Relaxed structures: TaNbN

Films of TaNbN with (100) faces were cut to different thicknesses. Each has the bulk's composition, and bare surfaces. Indices refer to the conventional cell of the ordered crystal (P4/nmm). The in-plane lattice was held at the bulk's, and all atoms relaxed.

TaNbN (P4/nmm), relaxed in PBE (GPAW):
{"group": "P4/nmm", "origin": 2, "cell": {"a": 3.15, "c": 7.987}, "sites": [["N", "2c", 0.25, 0.25, 0.3797], ["Nb", "2c", 0.25, 0.25, 0.1007], ["Ta", "2c", 0.25, 0.25, 0.6588]]}

The (100) surface of TaNbN (P4/nmm), 4.7 Å film, relaxed in PBE (GPAW):
9
Lattice="3.1502 0 0 0 7.9878 0 0 0 16.1491" pbc="T T F"
Nb 0 0.955 6.474
N 0 2.98 6.498
Ta 0 4.98 6.682
Ta 1.575 2.803 8.075
N 1.575 5.077 8.075
Nb 1.575 7.363 8.075
Ta 0 4.98 9.467
Nb 0 0.955 9.675
N 0 2.98 9.651

The (100) surface of TaNbN (P4/nmm), 6.3 Å film, relaxed in PBE (GPAW):
12
Lattice="3.1502 0 0 0 7.9878 0 0 0 17.7237" pbc="T T F"
Nb 0 0.911 6.419
N 0 2.942 6.539
Ta 0 4.966 6.726
Nb 1.575 7.228 8.01
Ta 1.575 2.701 8.084
N 1.575 4.952 8.113
N 0 3.036 9.611
Ta 0 5.287 9.64
Nb 0 0.76 9.714
Ta 1.575 3.022 10.998
N 1.575 5.046 11.184
Nb 1.575 7.077 11.305

The (100) surface of TaNbN (P4/nmm), 7.9 Å film, relaxed in PBE (GPAW):
15
Lattice="3.1502 0 0 0 7.9878 0 0 0 19.2982" pbc="T T F"
Nb 0 0.976 6.359
N 0 2.974 6.543
Ta 0 4.982 6.723
Nb 1.575 7.261 7.928
Ta 1.575 2.743 8.123
N 1.575 4.994 8.161
Nb 0 0.773 9.649
N 0 3.025 9.649
Ta 0 5.378 9.649
N 1.575 4.994 11.137
Ta 1.575 2.743 11.175
Nb 1.575 7.261 11.37
Ta 0 4.982 12.575
N 0 2.974 12.755
Nb 0 0.976 12.939
